Relaxed structures: ZnGeN2

The crystal structure of ZnGeN2 was changed from Ima2 to P3m1 or Pna21. The composition was held, and the atoms and the lattice relaxed within each structure's symmetry.

ZnGeN2 (Ima2), unstable to distortion according to a learned potential, relaxed in PBE (VASP):
{"group": "Ima2", "cell": {"a": 5.579, "b": 7.532, "c": 5.317}, "sites": [["Ge", "4b", 0.25, 0.133, 0.2464], ["N", "4a", 0, 0, 0.094], ["N", "4b", 0.25, 0.1442, 0.5897], ["Zn", "4b", 0.25, 0.5573, 0.3198]]}

ZnGeN2 (Ima2), unstable to distortion according to a learned potential, relaxed in revPBE (our DFT code):
{"group": "Ima2", "cell": {"a": 5.613, "b": 7.624, "c": 5.345}, "sites": [["Ge", "4b", 0.25, 0.633, 0.246], ["N", "4a", 0, 0, 0.5942], ["N", "4b", 0.25, 0.6455, 0.5895], ["Zn", "4b", 0.25, 0.054, 0.3203]]}

ZnGeN2 (P3m1), relaxed in revPBE (our DFT code):
{"group": "P3m1", "cell": {"a": 3.233, "c": 5.392}, "sites": [["Ge", "1b", "1/3", "2/3", 0.9757], ["N", "1a", 0, 0, 0.1133], ["N", "1b", "1/3", "2/3", 0.641], ["Zn", "1a", 0, 0, 0.51]]}

ZnGeN2 (Pna21), relaxed in revPBE (our DFT code):
{"group": "Pna2_1", "cell": {"a": 5.542, "b": 6.535, "c": 5.277}, "sites": [["Ge", "4a", 0.0761, 0.1255, 0.0002], ["N", "4a", 0.0658, 0.1102, 0.359], ["N", "4a", 0.0983, 0.6402, 0.3925], ["Zn", "4a", 0.0845, 0.6247, 0.9994]]}
